Relaxed structures: CsAlTe3

In CsAlTe3, one Cs atom in 8 was replaced by Rb or Ba. All runs used one cell of 40 atoms, in which the atoms and the lattice relaxed.

CsAlTe3 (P21/c), relaxed in HSE06:
{"group": "P2_1/c", "cell": {"a": 8.358, "b": 14.136, "c": 7.387, "beta": 103.85}, "sites": [["Al", "4e", 0.3193, 0.7284, 0.3341], ["Cs", "4e", 0.249, 0.0788, 0.2163], ["Te", "4e", 0.05, 0.6789, 0.8473], ["Te", "4e", 0.2125, 0.5735, 0.1484], ["Te", "4e", 0.4986, 0.6735, 0.6559]]}

CsAlTe3 (P21/c), relaxed in r2SCAN:
{"group": "P2_1/c", "cell": {"a": 8.263, "b": 14.121, "c": 7.336, "beta": 103.08}, "sites": [["Al", "4e", 0.3228, 0.7276, 0.3409], ["Cs", "4e", 0.2445, 0.0788, 0.2139], ["Te", "4e", 0.0498, 0.6786, 0.8537], ["Te", "4e", 0.2193, 0.572, 0.1542], ["Te", "4e", 0.4961, 0.1716, 0.838]]}

Rb substituting for Cs in CsAlTe3 (P21/c), 1 in 8, relaxed in HSE06:
40
Lattice="-6.5884 0.0077 -7.1883 10.1328 -0.0332 -7.2021 0.0345 -14.0788 -0.0163" pbc="T T T"
Te 2.94 -9.552 -13.393
Cs 0.985 -5.967 -12.332
Al 5.628 -3.82 -12.045
Te 3.351 -2.515 -11.908
Te 1.376 -13.006 -11.781
Te 4.213 -1.028 -9.761
Te -1.807 -4.586 -9.723
Te 6.583 -4.601 -9.749
Te 1.983 -11.553 -9.526
Al -0.309 -10.275 -9.533
Cs 4.358 -8.214 -9.213
Cs 0.091 -1.108 -8.76
Cs 8.5 -1.137 -8.696
Al -3.624 -3.194 -8.455
Te 2.502 -4.544 -8.366
Al 4.778 -3.23 -8.445
Te -2.163 -11.642 -8.293
Te 8.567 -8.085 -8.316
Te 6.304 -11.733 -8.229
Te 0.217 -8.066 -8.217
Te -5.076 -5.974 -6.17
Te 3.28 -6.018 -6.177
Te 5.702 -2.477 -6.129
Te -2.717 -2.39 -6.146
Al -1.241 -10.895 -5.974
Al 7.277 -10.889 -5.964
Te 1.01 -9.539 -6.033
Cs 3.483 -12.97 -5.716
Rb -4.728 -13.051 -5.549
Cs -0.824 -5.916 -5.132
Al 3.866 -3.831 -4.854
Te 1.597 -2.511 -4.778
Te -0.621 -13.077 -4.659
Te -3.111 -9.603 -4.685
Te 5.437 -9.532 -4.694
Te 2.399 -1.021 -2.608
Te 0.199 -11.57 -2.505
Al -2.095 -10.29 -2.385
Cs 2.573 -8.155 -2.073
Te 0.697 -4.521 -1.163

Rb substituting for Cs in CsAlTe3 (P21/c), 1 in 8, relaxed in PBEsol:
40
Lattice="-6.3774 -0.0052 -7.0427 9.6613 -0.0347 -6.9211 0.0243 -13.618 -0.0326" pbc="T T T"
Te 2.8 -9.314 -13.256
Cs 0.801 -5.851 -11.944
Te 1.26 -12.674 -11.53
Al 5.28 -3.77 -11.485
Te 2.97 -2.525 -11.21
Al -0.492 -9.918 -9.442
Te 4.17 -0.837 -9.365
Te -1.69 -4.57 -9.296
Te 6.385 -4.574 -9.256
Te 1.8 -11.16 -9.227
Cs 4.023 -7.918 -8.993
Cs 0.086 -1.091 -8.485
Cs 8.169 -1.091 -8.346
Te -2.295 -11.391 -8.228
Te 5.831 -11.436 -8.162
Te 2.331 -4.373 -8.178
Te -0.07 -7.65 -8.141
Te 7.988 -7.659 -8.097
Al -3.483 -3.067 -8.099
Al 4.606 -3.084 -8.03
Te 1.1 -9.31 -6.254
Al -1.195 -10.589 -5.998
Te -4.93 -5.866 -5.979
Al 6.909 -10.612 -5.922
Te 3.056 -5.894 -5.932
Te -2.623 -2.227 -5.783
Te 5.49 -2.332 -5.696
Cs 3.303 -12.665 -5.624
Rb -4.585 -12.573 -5.504
Cs -0.848 -5.749 -5.004
Te 5.045 -9.19 -4.755
Te -3.01 -9.135 -4.8
Te -0.592 -12.697 -4.582
Al 3.647 -3.774 -4.523
Te 1.361 -2.483 -4.337
Al -2.082 -9.886 -2.481
Te 0.201 -11.157 -2.383
Te 2.47 -0.835 -2.403
Cs 2.35 -7.868 -2.059
Te 0.626 -4.36 -1.141

Rb substituting for Cs in CsAlTe3 (P21/c), 1 in 8, relaxed in r2SCAN:
40
Lattice="-6.5459 -0.0038 -7.2096 9.919 -0.0382 -7.0874 0.0284 -14.0739 -0.0334" pbc="T T T"
Te 2.795 -9.581 -13.357
Cs 0.904 -5.976 -12.278
Al 5.467 -3.85 -11.865
Te 1.149 -13.062 -11.816
Te 3.182 -2.541 -11.759
Te 1.882 -11.573 -9.594
Al -0.409 -10.275 -9.593
Te -1.824 -4.632 -9.621
Te 6.443 -4.637 -9.575
Te 4.11 -1.019 -9.635
Cs 4.184 -8.203 -9.163
Cs 0.045 -1.124 -8.698
Cs 8.319 -1.141 -8.585
Al -3.626 -3.198 -8.365
Te -2.244 -11.679 -8.349
Te 0.11 -8.064 -8.269
Te 8.355 -8.081 -8.262
Al 4.65 -3.218 -8.293
Te 6.098 -11.748 -8.24
Te 2.372 -4.549 -8.224
Te 0.983 -9.561 -6.102
Te -4.972 -6.016 -6.11
Te 3.247 -6.047 -6.058
Te -2.693 -2.361 -6.073
Al -1.284 -10.908 -6.049
Al 7.074 -10.905 -5.97
Te 5.594 -2.438 -5.988
Cs 3.348 -12.978 -5.676
Rb -4.78 -13.003 -5.592
Cs -0.814 -5.92 -5.15
Te -3.111 -9.535 -4.766
Te -0.718 -13.102 -4.72
Te 5.253 -9.497 -4.714
Al 3.785 -3.849 -4.722
Te 1.507 -2.527 -4.665
Te 0.209 -11.57 -2.601
Al -2.081 -10.268 -2.48
Te 2.383 -1.013 -2.513
Cs 2.488 -8.143 -2.068
Te 0.65 -4.528 -1.052

Ba substituting for Cs in CsAlTe3 (P21/c), 1 in 8, spin-polarized, relaxed in HSE06:
40
Lattice="-6.8148 0.0879 -7.4652 9.7351 0.0847 -6.8141 -0.0143 -14.4142 0.1783" pbc="T T T"
Te 1.496 -12.869 -11.801
Te 2.916 -2.399 -11.755
Al 5.064 -3.956 -11.591
Te -1.938 -4.316 -9.765
Te 1.955 -11.48 -9.482
Al -0.33 -10.205 -9.53
Te 3.554 -0.914 -9.524
Al 7.074 -10.791 -9.443
Cs 3.726 -7.833 -9.26
Cs -3.822 -7.864 -9.163
Te 5.915 -4.446 -9.161
Cs -0.388 -0.653 -9.183
Te -4.371 -0.692 -9.091
Te -2.375 -11.566 -8.649
Te 7.686 -8.378 -8.553
Al -3.757 -3.102 -8.312
Cs 8.066 -1.075 -8.329
Al 4.041 -3.039 -8.018
Te 0.049 -8.164 -7.935
Te 1.853 -4.463 -7.846
Te 5.822 -12.162 -7.617
Te 9.37 -9.8 -6.922
Al -1.745 -11.312 -6.137
Te -5.392 -6.182 -6.024
Te -2.684 -2.812 -5.927
Al 7.297 -11.009 -5.803
Te 3.032 -5.875 -5.804
Te 4.805 -1.994 -5.766
Te 0.298 -9.731 -5.655
Ba -4.583 -14.209 -5.516
Cs 7.156 -5.627 -5.485
Te -0.989 -13.6 -5.053
Cs 3.052 -12.792 -4.864
Te -3.979 -10.716 -4.873
Cs -0.913 -6.077 -4.804
Te 5.856 -9.349 -4.41
Al 3.415 -3.707 -4.341
Te 1.028 -2.896 -3.643
Te -0.281 -12.01 -2.843
Te 0.877 -4.682 -0.953

Ba substituting for Cs in CsAlTe3 (P21/c), 1 in 8, spin-polarized, relaxed in PBEsol:
40
Lattice="-6.3943 0.0393 -7.1613 9.3734 0.0122 -6.7522 0.0099 -14.052 0.061" pbc="T T T"
Te 2.892 -2.413 -11.641
Te 1.512 -12.753 -11.488
Al 5.013 -3.981 -11.407
Te -1.608 -4.395 -9.417
Te 3.634 -0.948 -9.397
Al 6.918 -10.471 -9.322
Al -0.231 -10.038 -9.309
Te 2.038 -11.338 -9.181
Cs 3.665 -7.766 -9.114
Te 5.863 -4.551 -8.982
Cs -0.157 -0.749 -8.645
Te -2.276 -11.429 -8.44
Te 7.49 -8.065 -8.332
Cs 7.761 -1.163 -8.253
Al -3.451 -3.072 -8.084
Al 3.988 -3.095 -7.893
Te 0.111 -7.944 -7.796
Te 1.749 -4.46 -7.763
Te 5.621 -11.975 -7.638
Te 9.198 -9.603 -6.784
Al -1.546 -11.05 -5.963
Te -4.96 -6.189 -5.866
Al 7.036 -10.802 -5.794
Te 3.014 -5.89 -5.758
Te -2.377 -2.658 -5.719
Te 4.753 -1.967 -5.676
Ba -4.293 -13.763 -5.561
Te 0.51 -9.501 -5.488
Cs 6.958 -5.477 -5.358
Cs 3.067 -12.517 -4.894
Te -0.823 -13.321 -4.825
Te -3.789 -10.298 -4.808
Cs -0.945 -6.039 -4.803
Te 5.569 -9.093 -4.495
Al 3.342 -3.707 -4.307
Te 0.917 -2.886 -3.721
Te -0.053 -11.587 -2.671
Cs 2.705 -7.825 -1.995
Te 2.367 -0.722 -1.803
Te 0.759 -4.578 -1.083

Ba substituting for Cs in CsAlTe3 (P21/c), 1 in 8, spin-polarized, relaxed in r2SCAN:
40
Lattice="-6.6773 0.0618 -7.4438 9.574 0.0315 -6.8271 0.0122 -14.3467 0.1044" pbc="T T T"
Te 1.391 -12.925 -11.833
Te 2.875 -2.435 -11.747
Al 5.022 -4.005 -11.617
Te -1.857 -4.425 -9.76
Al -0.372 -10.209 -9.578
Te 1.906 -11.512 -9.515
Al 7.036 -10.723 -9.473
Te 3.638 -0.927 -9.542
Cs 3.723 -7.907 -9.266
Te 5.91 -4.519 -9.196
Cs -0.279 -0.768 -8.984
Te -2.375 -11.606 -8.632
Te 7.679 -8.32 -8.531
Cs 7.919 -1.113 -8.356
Al -3.661 -3.141 -8.332
Te -0.004 -8.116 -8.051
Al 4.059 -3.077 -8.044
Te 1.839 -4.472 -7.908
Te 5.67 -12.089 -7.721
Te 9.268 -9.815 -6.835
Al -1.635 -11.25 -6.157
Te -5.214 -6.2 -6.035
Te -2.589 -2.756 -5.958
Te 2.999 -5.933 -5.861
Al 7.113 -11.005 -5.842
Te 0.439 -9.676 -5.778
Te 4.82 -2.059 -5.771
Ba -4.471 -14.069 -5.673
Cs 7.083 -5.631 -5.484
Te -0.889 -13.525 -5.023
Cs 3.1 -12.827 -4.884
Te -3.845 -10.558 -4.898
Cs -0.985 -6.111 -4.936
Te 5.645 -9.337 -4.48
Al 3.384 -3.773 -4.375
Te 0.974 -2.94 -3.74
Te -0.166 -11.926 -2.779
Cs 2.722 -8.008 -1.93
Te 2.411 -0.802 -1.719
Te 0.822 -4.667 -1.025
